Relaxed structures: Ti2PtNiCu2Al2

In Ti2PtNiCu2Al2, every Ti atom was replaced by Nb or Ta. Each began in the structure of Ti2PtNiCu2Al2, and the atoms and the lattice relaxed within its symmetry.

Ti2PtNiCu2Al2 (P-4m2), relaxed in r2SCAN (our DFT code):
{"group": "P-4m2", "cell": {"a": 4.225, "c": 6.094}, "sites": [["Al", "2g", 0, 0.5, 0.7589], ["Cu", "1b", 0.5, 0.5, 0], ["Cu", "1d", 0, 0, 0.5], ["Ni", "1a", 0, 0, 0], ["Pt", "1c", 0.5, 0.5, 0.5], ["Ti", "2g", 0, 0.5, 0.2377]]}

Ti2PtNiCu2Al2 (P-4m2), relaxed in BEEF-vdW (VASP):
{"group": "P-4m2", "cell": {"a": 4.27, "c": 6.158}, "sites": [["Al", "2g", 0, 0.5, 0.7591], ["Cu", "1b", 0.5, 0.5, 0], ["Cu", "1d", 0, 0, 0.5], ["Ni", "1a", 0, 0, 0], ["Pt", "1c", 0.5, 0.5, 0.5], ["Ti", "2g", 0, 0.5, 0.2379]]}

Ti2PtNiCu2Al2 (P-4m2), relaxed in rVV10 (VASP):
{"group": "P-4m2", "cell": {"a": 4.273, "c": 6.184}, "sites": [["Al", "2g", 0, 0.5, 0.7605], ["Cu", "1b", 0.5, 0.5, 0], ["Cu", "1d", 0, 0, 0.5], ["Ni", "1a", 0, 0, 0], ["Pt", "1c", 0.5, 0.5, 0.5], ["Ti", "2g", 0, 0.5, 0.2372]]}

Ti2PtNiCu2Al2 (P-4m2), relaxed in HSE06 (our DFT code):
{"group": "P-4m2", "cell": {"a": 4.227, "c": 6.104}, "sites": [["Al", "2g", 0, 0.5, 0.7594], ["Cu", "1b", 0.5, 0.5, 0], ["Cu", "1d", 0, 0, 0.5], ["Ni", "1a", 0, 0, 0], ["Pt", "1c", 0.5, 0.5, 0.5], ["Ti", "2g", 0, 0.5, 0.2389]]}

Ti2PtNiCu2Al2 (P-4m2), relaxed in vdW-DF (SIESTA):
{"group": "P-4m2", "cell": {"a": 4.31, "c": 6.183}, "sites": [["Al", "2g", 0, 0.5, 0.7591], ["Cu", "1b", 0.5, 0.5, 0], ["Cu", "1d", 0, 0, 0.5], ["Ni", "1a", 0, 0, 0], ["Pt", "1c", 0.5, 0.5, 0.5], ["Ti", "2g", 0, 0.5, 0.2382]]}

Nb2PtNiCu2Al2 (P-4m2), relaxed in PBEsol (our DFT code):
{"group": "P-4m2", "cell": {"a": 4.238, "c": 6.273}, "sites": [["Al", "2g", 0, 0.5, 0.7568], ["Cu", "1b", 0.5, 0.5, 0], ["Cu", "1d", 0, 0, 0.5], ["Nb", "2g", 0, 0.5, 0.2346], ["Ni", "1a", 0, 0, 0], ["Pt", "1c", 0.5, 0.5, 0.5]]}

Nb2PtNiCu2Al2 (P-4m2), relaxed in rVV10 (VASP):
{"group": "P-4m2", "cell": {"a": 4.31, "c": 6.417}, "sites": [["Al", "2g", 0, 0.5, 0.7581], ["Cu", "1b", 0.5, 0.5, 0], ["Cu", "1d", 0, 0, 0.5], ["Nb", "2g", 0, 0.5, 0.234], ["Ni", "1a", 0, 0, 0], ["Pt", "1c", 0.5, 0.5, 0.5]]}

Nb2PtNiCu2Al2 (P-4m2), relaxed in vdW-DF (SIESTA):
{"group": "P-4m2", "cell": {"a": 4.341, "c": 6.384}, "sites": [["Al", "2g", 0, 0.5, 0.7564], ["Cu", "1b", 0.5, 0.5, 0], ["Cu", "1d", 0, 0, 0.5], ["Nb", "2g", 0, 0.5, 0.2343], ["Ni", "1a", 0, 0, 0], ["Pt", "1c", 0.5, 0.5, 0.5]]}

Ta2PtNiCu2Al2 (P-4m2), relaxed in PBEsol (our DFT code):
{"group": "P-4m2", "cell": {"a": 4.242, "c": 6.25}, "sites": [["Al", "2g", 0, 0.5, 0.7583], ["Cu", "1b", 0.5, 0.5, 0], ["Cu", "1d", 0, 0, 0.5], ["Ni", "1a", 0, 0, 0], ["Pt", "1c", 0.5, 0.5, 0.5], ["Ta", "2g", 0, 0.5, 0.2358]]}

Ta2PtNiCu2Al2 (P-4m2), relaxed in BEEF-vdW (VASP):
{"group": "P-4m2", "cell": {"a": 4.301, "c": 6.33}, "sites": [["Al", "2g", 0, 0.5, 0.7585], ["Cu", "1b", 0.5, 0.5, 0], ["Cu", "1d", 0, 0, 0.5], ["Ni", "1a", 0, 0, 0], ["Pt", "1c", 0.5, 0.5, 0.5], ["Ta", "2g", 0, 0.5, 0.2359]]}

Ta2PtNiCu2Al2 (P-4m2), relaxed in rVV10 (VASP):
{"group": "P-4m2", "cell": {"a": 4.31, "c": 6.377}, "sites": [["Al", "2g", 0, 0.5, 0.7596], ["Cu", "1b", 0.5, 0.5, 0], ["Cu", "1d", 0, 0, 0.5], ["Ni", "1a", 0, 0, 0], ["Pt", "1c", 0.5, 0.5, 0.5], ["Ta", "2g", 0, 0.5, 0.2352]]}

Ta2PtNiCu2Al2 (P-4m2), relaxed in HSE06 (our DFT code):
{"group": "P-4m2", "cell": {"a": 4.279, "c": 6.226}, "sites": [["Al", "2g", 0, 0.5, 0.7587], ["Cu", "1b", 0.5, 0.5, 0], ["Cu", "1d", 0, 0, 0.5], ["Ni", "1a", 0, 0, 0], ["Pt", "1c", 0.5, 0.5, 0.5], ["Ta", "2g", 0, 0.5, 0.2365]]}

Ta2PtNiCu2Al2 (P-4m2), relaxed in vdW-DF (SIESTA):
{"group": "P-4m2", "cell": {"a": 4.335, "c": 6.354}, "sites": [["Al", "2g", 0, 0.5, 0.7581], ["Cu", "1b", 0.5, 0.5, 0], ["Cu", "1d", 0, 0, 0.5], ["Ni", "1a", 0, 0, 0], ["Pt", "1c", 0.5, 0.5, 0.5], ["Ta", "2g", 0, 0.5, 0.2355]]}
